Relaxed structures: CaPdO3

In CaPdO3, one O atom in 30 (5-fold site) was replaced by N or S. All runs used one cell of 50 atoms, in which the atoms and the lattice relaxed.

CaPdO3 (Cmcm), relaxed in HSE06:
{"group": "Cmcm", "cell": {"a": 3.07, "b": 9.896, "c": 7.312}, "sites": [["Ca", "4c", 0, 0.253, 0.25], ["O", "4c", 0, 0.0775, 0.75], ["O", "8f", 0, 0.3729, 0.5475], ["Pd", "4a", 0, 0, 0]]}

CaPdO3 (Cmcm), relaxed in PBEsol:
{"group": "Cmcm", "cell": {"a": 3.093, "b": 9.746, "c": 7.337}, "sites": [["Ca", "4c", 0, 0.2513, 0.25], ["O", "4c", 0, 0.0793, 0.75], ["O", "8f", 0, 0.3701, 0.5465], ["Pd", "4a", 0, 0, 0]]}

CaPdO3 (Cmcm), relaxed in r2SCAN+D3(BJ):
{"group": "Cmcm", "cell": {"a": 3.085, "b": 9.779, "c": 7.345}, "sites": [["Ca", "4c", 0, 0.251, 0.25], ["O", "4c", 0, 0.0786, 0.75], ["O", "8f", 0, 0.3699, 0.5474], ["Pd", "4a", 0, 0, 0]]}

N substituting for O (5-fold site) in CaPdO3 (Cmcm), 1 in 30, spin-polarized, relaxed in HSE06:
50
Lattice="1.5369 -4.958 7.3022 1.5369 4.9718 7.3114 -7.6842 4.9649 0.0045" pbc="T T T"
O -1.533 1.246 0.352
O 0.031 -0.789 1.839
Ca -3.075 2.521 1.85
O -4.641 4.175 1.841
O -4.623 1.268 3.306
O -1.586 1.297 3.29
O -6.148 6.253 3.312
Pd -3.073 0.01 3.651
Pd 0.012 0.018 3.665
Pd -4.623 4.982 3.667
O -3.082 3.727 4.01
N -6.147 3.823 4.081
Ca -0.022 -2.552 5.505
O -3.058 0.765 5.486
O -0.006 0.798 5.483
Ca -4.588 2.41 5.508
Ca -1.538 2.465 5.462
O -4.607 5.76 5.485
Ca -6.149 7.439 5.481
O -6.149 3.717 6.922
O -1.536 -1.258 6.965
O -3.073 3.706 6.963
O -0.001 3.705 6.972
Pd -3.074 -0.006 7.314
Pd -0.005 0.008 7.301
Pd -4.61 4.966 7.299
Pd -1.536 4.964 7.313
Pd -6.144 9.922 7.325
O 1.536 1.26 7.646
O -4.61 1.253 7.661
O -1.541 1.255 7.658
O -3.073 6.22 7.654
Ca 1.529 -2.447 9.138
O 0.003 -0.761 9.125
Ca -3.066 2.521 9.145
O -4.615 4.198 9.129
O -1.536 4.206 9.14
Ca -4.61 7.427 9.053
Ca 0.002 2.526 9.155
O -1.488 1.303 10.594
O 1.55 1.274 10.61
Pd 0 0.016 10.952
Pd -4.611 4.969 10.961
O 1.539 -1.256 11.306
O -3.077 3.71 11.31
O 0.009 3.735 11.321
O -0.011 0.771 12.785
Ca -1.534 2.471 12.758
O -4.612 5.731 12.795
O -3.072 3.709 14.262

N substituting for O (5-fold site) in CaPdO3 (Cmcm), 1 in 30, spin-polarized, relaxed in PBEsol:
50
Lattice="1.5475 -4.8889 7.3256 1.5474 4.8941 7.3291 -7.737 4.8916 0.0017" pbc="T T T"
O 0.019 -0.791 1.839
Ca -3.095 2.463 1.848
O -4.661 4.1 1.84
O -4.651 1.268 3.321
O -1.584 1.292 3.303
O -6.19 6.187 3.329
Pd -3.091 0.003 3.661
Pd 0.022 0.005 3.681
Pd -4.664 4.895 3.68
O -3.107 3.634 4.01
N -6.19 3.74 4.081
Ca -0.02 -2.496 5.511
O -3.078 0.769 5.499
O -0.01 0.802 5.501
Ca -4.623 2.394 5.513
Ca -1.55 2.443 5.477
O -4.633 5.692 5.501
Ca -6.191 7.341 5.497
O -6.191 3.64 6.942
O -1.547 -1.268 6.989
O -3.095 3.622 6.988
O -0.001 3.622 6.993
O -4.64 8.511 6.984
Pd -3.094 -0.006 7.332
Pd -0.004 0.006 7.322
Pd -4.641 4.892 7.32
Pd -1.547 4.888 7.331
Pd -6.187 9.775 7.336
O 0.003 -3.631 7.668
O -4.642 1.261 7.674
O -1.55 1.263 7.671
O 1.547 1.269 7.662
O -3.095 6.154 7.669
Ca -4.642 7.319 9.108
Ca 1.54 -2.438 9.167
O 0.006 -0.776 9.15
Ca -3.088 2.459 9.169
Ca 0.001 2.465 9.175
O -4.648 4.109 9.152
O -1.548 4.118 9.162
O -1.51 1.292 10.627
O 1.556 1.27 10.646
Pd -0.003 0.004 10.983
Pd -4.643 4.888 10.988
O 1.548 -1.271 11.33
O -3.095 3.622 11.333
O 0.013 3.638 11.341
O -0.015 0.77 12.82
Ca -1.543 2.443 12.798
O -4.643 5.659 12.826

N substituting for O (5-fold site) in CaPdO3 (Cmcm), 1 in 30, spin-polarized, relaxed in r2SCAN:
50
Lattice="1.5492 -4.9293 7.3573 1.5492 4.9376 7.3629 -7.7458 4.9335 0.0027" pbc="T T T"
O -1.546 1.263 0.351
O 0.026 -0.794 1.85
Ca -3.099 2.489 1.858
O -4.673 4.14 1.851
O -4.659 1.281 3.332
O -1.59 1.307 3.315
O -6.197 6.24 3.337
Pd -3.095 0.007 3.678
Pd 0.017 0.011 3.694
Pd -4.665 4.944 3.695
O -3.109 3.674 4.035
N -6.197 3.776 4.107
Ca -0.023 -2.523 5.542
O -3.081 0.768 5.525
O -0.007 0.802 5.524
Ca -4.624 2.408 5.545
Ca -1.551 2.462 5.502
O -4.642 5.734 5.525
Ca -6.198 7.403 5.52
O -1.549 -1.277 7.016
O -6.199 3.67 6.971
O -3.098 3.656 7.014
O -0.001 3.656 7.021
O -4.645 8.586 7.01
Pd -3.098 -0.007 7.367
Pd -0.005 0.006 7.354
Pd -4.647 4.933 7.351
Pd -1.549 4.929 7.365
Pd -6.193 9.858 7.373
O -4.647 1.268 7.715
O -1.552 1.271 7.711
O 1.548 1.275 7.7
O -3.097 6.203 7.708
Ca -4.647 7.373 9.134
Ca 1.542 -2.451 9.206
O 0.004 -0.771 9.191
Ca -3.091 2.486 9.211
Ca 0.001 2.492 9.217
O -4.652 4.156 9.193
O -1.548 4.164 9.204
O -1.507 1.309 10.672
O 1.56 1.285 10.689
Pd -0.002 0.009 11.032
Pd -4.648 4.933 11.039
O 1.55 -1.275 11.385
O -3.1 3.659 11.389
O 0.011 3.679 11.398
O -0.014 0.77 12.878
Ca -1.546 2.464 12.854
O -4.649 5.701 12.886

N substituting for O (5-fold site) in CaPdO3 (Cmcm), 1 in 30, spin-polarized, relaxed in r2SCAN+D3(BJ):
50
Lattice="1.544 -4.9039 7.3356 1.544 4.911 7.3403 -7.7198 4.9075 0.0023" pbc="T T T"
O -1.541 1.262 0.351
O 0.025 -0.79 1.844
O -4.657 4.117 1.845
Ca -3.089 2.47 1.85
O -4.643 1.28 3.32
O -1.583 1.303 3.304
O -6.176 6.211 3.325
Pd -3.084 0.007 3.666
Pd 0.017 0.01 3.683
Pd -4.649 4.917 3.683
O -3.099 3.649 4.023
N -6.176 3.75 4.096
Ca -0.024 -2.505 5.526
O -3.07 0.764 5.509
O -0.007 0.798 5.507
Ca -4.609 2.4 5.528
Ca -1.546 2.454 5.486
O -4.626 5.704 5.508
Ca -6.177 7.369 5.502
O -6.178 3.645 6.948
O -1.544 -1.275 6.993
O -3.087 3.631 6.992
O -0.001 3.631 6.998
O -4.629 8.536 6.988
Pd -3.088 -0.007 7.345
Pd -0.004 0.006 7.331
Pd -4.631 4.907 7.329
Pd -1.543 4.903 7.342
Pd -6.172 9.806 7.35
O -4.631 1.266 7.693
O -1.547 1.269 7.689
O 1.543 1.273 7.678
O -3.087 6.175 7.685
Ca -4.632 7.33 9.109
Ca 1.537 -2.444 9.177
O 0.004 -0.769 9.163
Ca -3.081 2.467 9.183
Ca 0.002 2.473 9.187
O -4.637 4.133 9.165
O -1.543 4.141 9.176
O -1.504 1.305 10.639
O 1.555 1.282 10.655
Pd -0.003 0.008 10.998
Pd -4.633 4.907 11.005
O 1.545 -1.274 11.352
O -3.089 3.635 11.356
O 0.011 3.654 11.365
O -0.015 0.766 12.839
Ca -1.541 2.456 12.816
O -4.633 5.671 12.846

S substituting for O (5-fold site) in CaPdO3 (Cmcm), 1 in 30, relaxed in HSE06:
50
Lattice="1.5501 -5.0134 7.3874 1.5495 4.9473 7.344 -7.7487 4.9808 -0.0219" pbc="T T T"
O -1.554 1.223 0.384
O -0.013 -0.777 1.827
O -4.636 4.215 1.801
Ca -3.106 2.54 1.879
O -4.661 1.257 3.342
O -1.649 1.337 3.32
O -6.2 6.246 3.309
Pd -4.573 5.015 3.648
Pd -3.125 0.006 3.673
Pd -0.077 0.033 3.671
S -6.199 3.553 3.975
O -3.072 3.749 4.006
Ca -6.203 7.403 5.449
O -3.066 0.728 5.524
O -0.026 0.765 5.521
Ca -1.547 2.453 5.478
O -4.626 5.743 5.499
Ca -0.063 -2.657 5.723
Ca -4.588 2.318 5.696
O -1.549 -1.292 7.032
O -6.202 3.684 7.036
O -3.096 3.675 7.011
O -0.002 3.677 7.004
Pd -4.646 4.935 7.331
Pd 1.542 4.927 7.35
Pd -3.085 -0.039 7.367
Pd -0.006 -0.028 7.361
Pd -1.554 4.925 7.354
O -4.647 1.199 7.746
O -1.555 1.219 7.709
O 1.546 1.213 7.681
O -3.087 6.185 7.673
Ca -4.648 7.413 8.914
O 0.008 -0.789 9.197
Ca -3.096 2.491 9.223
Ca 0.004 2.498 9.225
O -4.646 4.183 9.177
O -1.56 4.175 9.185
Ca 1.547 -2.478 9.251
O 1.563 1.222 10.706
O -1.448 1.303 10.682
Pd 0.026 -0.026 11.038
Pd -4.648 4.947 11.024
O 1.558 -1.304 11.392
O -3.108 3.674 11.367
O -0.028 3.714 11.373
Ca -1.547 2.417 12.824
O -0.026 0.683 12.898
O -4.653 5.675 12.879
O -3.098 3.66 14.323

S substituting for O (5-fold site) in CaPdO3 (Cmcm), 1 in 30, relaxed in PBEsol:
50
Lattice="1.5608 -4.9295 7.4104 1.56 4.8714 7.3716 -7.802 4.9011 -0.0195" pbc="T T T"
O -1.564 1.23 0.385
O -0.004 -0.783 1.835
O -4.68 4.13 1.812
Ca -3.127 2.488 1.881
O -1.651 1.345 3.34
O -6.243 6.169 3.331
O -4.694 1.276 3.361
Pd -3.143 0.01 3.688
Pd -0.076 0.028 3.687
Pd -4.607 4.93 3.667
S -6.243 3.459 3.977
O -3.093 3.655 4.015
O -3.078 0.736 5.544
O -0.025 0.771 5.541
Ca -1.555 2.432 5.502
O -4.66 5.668 5.521
Ca -6.245 7.3 5.47
Ca -0.068 -2.591 5.739
Ca -4.615 2.304 5.711
O -3.115 3.59 7.048
O -0.001 3.59 7.037
O -1.563 -1.295 7.065
O -6.246 3.598 7.067
Pd -3.109 -0.033 7.393
Pd -0.006 -0.025 7.385
Pd -1.562 4.848 7.384
Pd -4.678 4.857 7.356
Pd 1.553 4.853 7.377
O -1.565 1.234 7.729
O 1.554 1.224 7.694
O -3.106 6.115 7.692
O -4.68 1.212 7.768
Ca -4.68 7.284 8.942
O 0.007 -0.787 9.231
O -4.678 4.104 9.213
O -1.569 4.096 9.223
Ca 1.558 -2.45 9.282
Ca -3.118 2.439 9.256
Ca 0.004 2.448 9.254
O -1.468 1.314 10.726
O 1.574 1.245 10.75
Pd 0.024 -0.02 11.078
Pd -4.68 4.879 11.065
O 1.57 -1.299 11.424
O -3.13 3.598 11.399
O -0.03 3.625 11.406
O -0.033 0.692 12.943
Ca -1.56 2.398 12.873
O -4.686 5.612 12.926
O -3.119 3.587 14.369

S substituting for O (5-fold site) in CaPdO3 (Cmcm), 1 in 30, relaxed in r2SCAN:
50
Lattice="1.5627 -4.9819 7.4445 1.5618 4.9191 7.4028 -7.8111 4.9512 -0.021" pbc="T T T"
O -1.567 1.239 0.388
O -0.01 -0.781 1.842
O -4.678 4.182 1.817
Ca -3.132 2.511 1.887
O -1.656 1.351 3.348
O -6.25 6.238 3.338
O -4.696 1.271 3.367
Pd -3.145 0.006 3.703
Pd -0.077 0.035 3.703
Pd -4.612 4.987 3.681
S -6.25 3.517 4.006
O -3.102 3.7 4.038
Ca -1.559 2.456 5.524
O -4.665 5.723 5.545
Ca -6.253 7.377 5.495
O -3.083 0.733 5.568
O -0.026 0.776 5.566
Ca -4.619 2.32 5.737
Ca -0.069 -2.625 5.765
O -1.564 -1.308 7.09
O -6.253 3.638 7.098
O -3.119 3.629 7.072
O -0.002 3.631 7.06
Pd -3.11 -0.037 7.426
Pd -0.007 -0.027 7.418
Pd -4.683 4.906 7.389
Pd -1.566 4.895 7.415
Pd 1.555 4.9 7.409
O 1.556 1.229 7.735
O -3.11 6.174 7.73
O -4.685 1.217 7.806
O -1.567 1.24 7.767
Ca -4.685 7.361 8.991
Ca 1.559 -2.479 9.322
O 0.006 -0.793 9.271
Ca -3.121 2.462 9.295
Ca 0.005 2.469 9.292
O -4.683 4.148 9.251
O -1.569 4.14 9.261
O 1.572 1.241 10.789
O -1.467 1.317 10.767
Pd 0.024 -0.026 11.126
Pd -4.687 4.92 11.11
O 1.57 -1.317 11.48
O -3.132 3.633 11.454
O -0.024 3.666 11.462
Ca -1.56 2.42 12.929
O -0.033 0.688 13
O -4.691 5.655 12.981
O -3.122 3.621 14.433

S substituting for O (5-fold site) in CaPdO3 (Cmcm), 1 in 30, relaxed in r2SCAN+D3(BJ):
50
Lattice="1.5576 -4.9503 7.4185 1.557 4.8918 7.3794 -7.7868 4.9216 -0.0196" pbc="T T T"
O -1.562 1.237 0.389
O -0.01 -0.777 1.835
O -4.665 4.156 1.813
Ca -3.123 2.491 1.878
O -1.649 1.349 3.337
O -6.231 6.208 3.328
O -4.681 1.273 3.355
Pd -3.136 0.006 3.69
Pd -0.075 0.034 3.691
Pd -4.599 4.957 3.67
S -6.23 3.489 3.996
O -3.093 3.672 4.03
O -3.072 0.731 5.548
O -0.025 0.774 5.547
Ca -1.553 2.449 5.507
O -4.652 5.691 5.527
Ca -6.233 7.341 5.48
Ca -0.072 -2.602 5.743
Ca -4.602 2.315 5.717
O -3.109 3.605 7.049
O -0.001 3.606 7.036
O -1.561 -1.302 7.066
O -6.233 3.612 7.072
Pd -3.102 -0.034 7.401
Pd -0.006 -0.025 7.393
Pd -4.669 4.879 7.365
Pd -1.56 4.868 7.392
Pd 1.55 4.874 7.384
O -1.562 1.24 7.744
O 1.55 1.229 7.71
O -3.099 6.144 7.707
O -4.671 1.217 7.783
Ca -4.671 7.313 8.968
O 0.005 -0.788 9.24
O -4.668 4.123 9.221
O -1.564 4.115 9.232
Ca 1.554 -2.468 9.289
Ca -3.111 2.443 9.265
Ca 0.006 2.451 9.259
O -1.464 1.318 10.731
O 1.568 1.242 10.751
Pd 0.022 -0.023 11.088
Pd -4.671 4.894 11.074
O 1.566 -1.31 11.443
O -3.123 3.609 11.419
O -0.023 3.641 11.429
Ca -1.556 2.415 12.889
O -4.676 5.628 12.937
O -0.034 0.687 12.956
O -3.113 3.599 14.386
